Computed properties of Pd6InGe (Fmmm)

This crystal was modelled from Au6InGe (C2/m) by replacing Au by Pd.

How was it computed?
VASP relaxed the cell in r2SCAN, with PBE PAW potentials (Ge_d, Pd, In_d), a 500 eV cutoff, Gaussian smearing of 0.1 eV. A copy was also relaxed with PBEsol (GPAW) and the machine-learned potential SevenNet-0.

Computing times, on virtual CPUs of a shared Intel Xeon server
Method | k-points | One run
r2SCAN (VASP) | 9×9×9 | not given
r2SCAN (GPAW) | 9×9×9 | 20 min on 8 CPUs
PBEsol (GPAW) | 9×9×9 | 4.6 min on 8 CPUs
SevenNet-0 | n/a | under 1 s on 1 CPU
One run is the wall time to compute the 8-atom cell from scratch, at fixed geometry with those k-points, plus any analysis of its bands, orbitals and charges, which differs between methods.

The cell's proportions changed by 29% as it relaxed. A machine-learned potential finds that this structure, once disturbed, distorts and gains at least 39 meV per atom. The density of states is a broadened average over interpolated bands, and can be 20% or more from the value at the Fermi level itself.

Where are the atoms?
The crystal is orthorhombic (Fmmm). Its primitive cell in JSON:
{"lattice_angstrom": [[2.9184, -3.7563, -0.0165], [2.9184, 3.7563, -0.0165], [-2.8865, 0.0, 5.6748]], "species": ["Ge", "In", "Pd", "Pd", "Pd", "Pd", "Pd", "Pd"], "fractional": [[0.5, 0.5, 0.0], [0.0, 0.0, 0.0], [0.2539, 0.2539, 0.5079], [0.7461, 0.7461, 0.4921], [0.8774, 0.3774, 0.7548], [0.1226, 0.6226, 0.2452], [0.6226, 0.1226, 0.2452], [0.3774, 0.8774, 0.7548]]}

What does the calculation predict?
Property | Method and value
Formation energy (eV/atom) | r2SCAN gives −0.307, PBEsol gives −0.321, SevenNet-0 gives −0.333
Volume per atom (Å³) | r2SCAN gives 15.51, PBEsol gives 15.14, SevenNet-0 gives 16.01
Density of states at E_F (states/eV per atom) | r2SCAN gives 0.45, PBEsol gives 0.47

It has no band gap in r2SCAN, and the states at the Fermi level are mainly Pd d.

What is known of its stability?
At 0 K, SevenNet-0 finds it unstable, with imaginary vibration at the zone centre (down to 30i cm⁻¹).